Relaxed structures: HgO

In HgO, one Hg atom in 18 was replaced by Al, Cu or Zn. All runs used one cell of 36 atoms, in which the atoms and the lattice relaxed.

HgO (started in C2/c), relaxed in r2SCAN+D4:
{"group": "P-1", "cell": {"a": 3.535, "b": 3.653, "c": 6.07, "alpha": 81.97, "beta": 73.08, "gamma": 61.06}, "sites": [["Hg", "1a", 0, 0, 0], ["Hg", "1g", 0, 0.5, 0.5], ["O", "2i", 0.3326, 0.25, 0.75]]}

Al substituting for Hg in HgO (C2/c), 1 in 18, relaxed in r2SCAN+D3(BJ):
{"group": "P-1", "cell": {"a": 8.73, "b": 8.741, "c": 8.904, "alpha": 96.27, "beta": 117.31, "gamma": 105.17}, "sites": [["Al", "1a", 0, 0, 0], ["Hg", "1h", 0.5, 0.5, 0.5], ["Hg", "2i", 0.0522, 0.382, 0.1738], ["Hg", "2i", 0.113, 0.7829, 0.3552], ["Hg", "2i", 0.1803, 0.1795, 0.5197], ["Hg", "2i", 0.2372, 0.5783, 0.6784], ["Hg", "2i", 0.2687, 0.9604, 0.8488], ["Hg", "2i", 0.3238, 0.3495, 0.0179], ["Hg", "2i", 0.3538, 0.7421, 0.1492], ["Hg", "2i", 0.4231, 0.1162, 0.3331], ["O", "2i", 0.0468, 0.4315, 0.8469], ["O", "2i", 0.0738, 0.361, 0.4861], ["O", "2i", 0.1269, 0.1819, 0.1893], ["O", "2i", 0.1326, 0.1078, 0.8872], ["O", "2i", 0.2156, 0.9103, 0.1336], ["O", "2i", 0.2815, 0.9951, 0.5619], ["O", "2i", 0.3909, 0.6787, 0.4588], ["O", "2i", 0.4093, 0.8025, 0.8576], ["O", "2i", 0.4997, 0.4111, 0.8323]]}

Al substituting for Hg in HgO (C2/c), 1 in 18, relaxed in rVV10 (doubtful: it relaxed to a cell whose proportions differ from the given one's by over 8%):
{"group": "P-1", "cell": {"a": 8.84, "b": 8.901, "c": 9.015, "alpha": 96.0, "beta": 116.89, "gamma": 104.47}, "sites": [["Al", "1a", 0, 0, 0], ["Hg", "1h", 0.5, 0.5, 0.5], ["Hg", "2i", 0.0506, 0.3805, 0.1699], ["Hg", "2i", 0.111, 0.7817, 0.3526], ["Hg", "2i", 0.1795, 0.1776, 0.5166], ["Hg", "2i", 0.2354, 0.5749, 0.676], ["Hg", "2i", 0.268, 0.9571, 0.8453], ["Hg", "2i", 0.3253, 0.3467, 0.0133], ["Hg", "2i", 0.3568, 0.7394, 0.1507], ["Hg", "2i", 0.4242, 0.1155, 0.3312], ["O", "2i", 0.0481, 0.4307, 0.8493], ["O", "2i", 0.0726, 0.3608, 0.4834], ["O", "2i", 0.122, 0.1772, 0.1863], ["O", "2i", 0.1316, 0.1068, 0.8853], ["O", "2i", 0.2185, 0.91, 0.1362], ["O", "2i", 0.2793, 0.9907, 0.5611], ["O", "2i", 0.3928, 0.6822, 0.4607], ["O", "2i", 0.4092, 0.796, 0.8558], ["O", "2i", 0.4966, 0.4163, 0.8316]]}

Al substituting for Hg in HgO (C2/c), 1 in 18, relaxed in r2SCAN+D4:
{"group": "P-1", "cell": {"a": 8.732, "b": 8.746, "c": 8.947, "alpha": 96.37, "beta": 117.26, "gamma": 104.92}, "sites": [["Al", "1a", 0, 0, 0], ["Hg", "1h", 0.5, 0.5, 0.5], ["Hg", "2i", 0.0519, 0.3819, 0.1741], ["Hg", "2i", 0.1132, 0.7829, 0.3555], ["Hg", "2i", 0.1804, 0.1794, 0.5198], ["Hg", "2i", 0.2374, 0.5785, 0.6779], ["Hg", "2i", 0.2686, 0.96, 0.8492], ["Hg", "2i", 0.323, 0.3492, 0.0177], ["Hg", "2i", 0.3531, 0.7416, 0.1488], ["Hg", "2i", 0.4221, 0.1158, 0.3324], ["O", "2i", 0.0452, 0.4302, 0.8458], ["O", "2i", 0.0755, 0.3621, 0.4863], ["O", "2i", 0.125, 0.1811, 0.1884], ["O", "2i", 0.1333, 0.108, 0.8884], ["O", "2i", 0.216, 0.9107, 0.134], ["O", "2i", 0.2797, 0.9939, 0.5614], ["O", "2i", 0.3929, 0.6803, 0.4603], ["O", "2i", 0.4085, 0.8017, 0.8566], ["O", "2i", 0.4987, 0.5878, 0.1667]]}

Cu substituting for Hg in HgO (C2/c), 1 in 18, spin-polarized, relaxed in r2SCAN+D3(BJ):
{"group": "P-1", "cell": {"a": 8.708, "b": 8.803, "c": 9.336, "alpha": 108.5, "beta": 117.42, "gamma": 97.63}, "sites": [["Cu", "1h", 0.5, 0.5, 0.5], ["Hg", "1a", 0, 0, 0], ["Hg", "2i", 0.0019, 0.3324, 0.3373], ["Hg", "2i", 0.1628, 0.3926, 0.0604], ["Hg", "2i", 0.1634, 0.7261, 0.3923], ["Hg", "2i", 0.1708, 0.0655, 0.7271], ["Hg", "2i", 0.332, 0.7765, 0.1049], ["Hg", "2i", 0.3371, 0.121, 0.4494], ["Hg", "2i", 0.3522, 0.4438, 0.7656], ["Hg", "2i", 0.4801, 0.1706, 0.1752], ["O", "2i", 0.0246, 0.1671, 0.4501], ["O", "2i", 0.0327, 0.8393, 0.1175], ["O", "2i", 0.0427, 0.5036, 0.7764], ["O", "2i", 0.3035, 0.2903, 0.3415], ["O", "2i", 0.3136, 0.9313, 0.9799], ["O", "2i", 0.3529, 0.6267, 0.2354], ["O", "2i", 0.3582, 0.3025, 0.9033], ["O", "2i", 0.3652, 0.9568, 0.5664], ["O", "2i", 0.3683, 0.5836, 0.6294]]}

Cu substituting for Hg in HgO (C2/c), 1 in 18, spin-polarized, relaxed in rVV10 (doubtful: it relaxed to a cell whose proportions differ from the given one's by over 8%):
{"group": "P-1", "cell": {"a": 8.775, "b": 8.975, "c": 9.537, "alpha": 109.02, "beta": 117.04, "gamma": 97.33}, "sites": [["Cu", "1h", 0.5, 0.5, 0.5], ["Hg", "1a", 0, 0, 0], ["Hg", "2i", 0.0034, 0.3331, 0.3378], ["Hg", "2i", 0.1631, 0.3923, 0.0593], ["Hg", "2i", 0.1638, 0.7262, 0.3921], ["Hg", "2i", 0.1704, 0.064, 0.7266], ["Hg", "2i", 0.3311, 0.7761, 0.1027], ["Hg", "2i", 0.3393, 0.1216, 0.4502], ["Hg", "2i", 0.3497, 0.4435, 0.7663], ["Hg", "2i", 0.4833, 0.1703, 0.174], ["O", "2i", 0.026, 0.1696, 0.4526], ["O", "2i", 0.0331, 0.8411, 0.119], ["O", "2i", 0.0447, 0.5046, 0.7779], ["O", "2i", 0.3057, 0.2903, 0.3413], ["O", "2i", 0.313, 0.9298, 0.9768], ["O", "2i", 0.3522, 0.6282, 0.2348], ["O", "2i", 0.359, 0.3019, 0.9047], ["O", "2i", 0.3648, 0.5821, 0.6278], ["O", "2i", 0.3664, 0.9584, 0.5683]]}

Cu substituting for Hg in HgO (C2/c), 1 in 18, spin-polarized, relaxed in r2SCAN+D4:
{"group": "P-1", "cell": {"a": 8.744, "b": 8.81, "c": 9.362, "alpha": 108.44, "beta": 117.43, "gamma": 97.72}, "sites": [["Cu", "1h", 0.5, 0.5, 0.5], ["Hg", "1a", 0, 0, 0], ["Hg", "2i", 0.0023, 0.3323, 0.3373], ["Hg", "2i", 0.1626, 0.3926, 0.06], ["Hg", "2i", 0.1637, 0.726, 0.3925], ["Hg", "2i", 0.1706, 0.0655, 0.7269], ["Hg", "2i", 0.3317, 0.7767, 0.1047], ["Hg", "2i", 0.3371, 0.1209, 0.4497], ["Hg", "2i", 0.3527, 0.4436, 0.7656], ["Hg", "2i", 0.4795, 0.1708, 0.1753], ["O", "2i", 0.0241, 0.167, 0.4495], ["O", "2i", 0.0321, 0.8393, 0.1169], ["O", "2i", 0.0414, 0.5036, 0.7757], ["O", "2i", 0.3044, 0.2903, 0.3426], ["O", "2i", 0.3139, 0.9318, 0.9807], ["O", "2i", 0.3523, 0.6264, 0.2342], ["O", "2i", 0.3575, 0.3022, 0.9024], ["O", "2i", 0.3647, 0.9565, 0.5658], ["O", "2i", 0.3695, 0.5835, 0.6302]]}

Zn substituting for Hg in HgO (C2/c), 1 in 18, relaxed in r2SCAN+D3(BJ):
{"group": "P-1", "cell": {"a": 8.752, "b": 8.766, "c": 9.317, "alpha": 62.12, "beta": 65.24, "gamma": 82.44}, "sites": [["Hg", "1e", 0.5, 0.5, 0], ["Hg", "2i", 0.0517, 0.0728, 0.7705], ["Hg", "2i", 0.1114, 0.6026, 0.0647], ["Hg", "2i", 0.1688, 0.165, 0.3316], ["Hg", "2i", 0.2242, 0.7288, 0.6128], ["Hg", "2i", 0.2731, 0.2824, 0.8807], ["Hg", "2i", 0.3351, 0.8152, 0.1752], ["Hg", "2i", 0.3794, 0.3878, 0.4458], ["Hg", "2i", 0.436, 0.9452, 0.7274], ["O", "2i", 0.0043, 0.2423, 0.2142], ["O", "2i", 0.0964, 0.7938, 0.3623], ["O", "2i", 0.1164, 0.3874, 0.7515], ["O", "2i", 0.2035, 0.9583, 0.9028], ["O", "2i", 0.2046, 0.4654, 0.3415], ["O", "2i", 0.3344, 0.074, 0.4478], ["O", "2i", 0.3374, 0.5882, 0.8811], ["O", "2i", 0.4292, 0.1774, 0.0085], ["O", "2i", 0.4525, 0.7014, 0.4397], ["Zn", "1g", 0, 0.5, 0.5]]}

Zn substituting for Hg in HgO (C2/c), 1 in 18, relaxed in rVV10 (doubtful: it relaxed to a cell whose proportions differ from the given one's by over 8%):
{"group": "P-1", "cell": {"a": 8.848, "b": 8.914, "c": 9.517, "alpha": 65.11, "beta": 62.6, "gamma": 82.65}, "sites": [["Hg", "1b", 0, 0, 0.5], ["Hg", "2i", 0.1047, 0.611, 0.5628], ["Hg", "2i", 0.1107, 0.1222, 0.0528], ["Hg", "2i", 0.2196, 0.2253, 0.6157], ["Hg", "2i", 0.2273, 0.7255, 0.1124], ["Hg", "2i", 0.3198, 0.8336, 0.6737], ["Hg", "2i", 0.3339, 0.3331, 0.1672], ["Hg", "2i", 0.4309, 0.4468, 0.7284], ["Hg", "2i", 0.445, 0.9385, 0.2263], ["O", "2i", 0.0313, 0.2962, 0.1585], ["O", "2i", 0.0895, 0.8388, 0.3797], ["O", "2i", 0.1152, 0.3812, 0.7454], ["O", "2i", 0.2019, 0.9551, 0.9371], ["O", "2i", 0.2552, 0.4956, 0.287], ["O", "2i", 0.3017, 0.5953, 0.8618], ["O", "2i", 0.3231, 0.0686, 0.4888], ["O", "2i", 0.4267, 0.1691, 0.0492], ["O", "2i", 0.4584, 0.7055, 0.4036], ["Zn", "1c", 0, 0.5, 0]]}

Zn substituting for Hg in HgO (C2/c), 1 in 18, relaxed in r2SCAN+D4:
{"group": "P-1", "cell": {"a": 8.756, "b": 8.802, "c": 9.346, "alpha": 62.08, "beta": 65.23, "gamma": 82.35}, "sites": [["Hg", "1e", 0.5, 0.5, 0], ["Hg", "2i", 0.0518, 0.073, 0.7705], ["Hg", "2i", 0.1113, 0.6027, 0.0647], ["Hg", "2i", 0.1688, 0.1651, 0.3316], ["Hg", "2i", 0.2243, 0.7288, 0.6128], ["Hg", "2i", 0.2732, 0.2825, 0.8807], ["Hg", "2i", 0.335, 0.815, 0.1753], ["Hg", "2i", 0.3792, 0.3876, 0.446], ["Hg", "2i", 0.436, 0.9451, 0.7274], ["O", "2i", 0.0041, 0.2424, 0.215], ["O", "2i", 0.0967, 0.7943, 0.3614], ["O", "2i", 0.1162, 0.387, 0.7524], ["O", "2i", 0.2037, 0.9586, 0.902], ["O", "2i", 0.2042, 0.4654, 0.3426], ["O", "2i", 0.3346, 0.0743, 0.447], ["O", "2i", 0.3371, 0.5881, 0.882], ["O", "2i", 0.4295, 0.1779, 0.0076], ["O", "2i", 0.4523, 0.7013, 0.4405], ["Zn", "1g", 0, 0.5, 0.5]]}
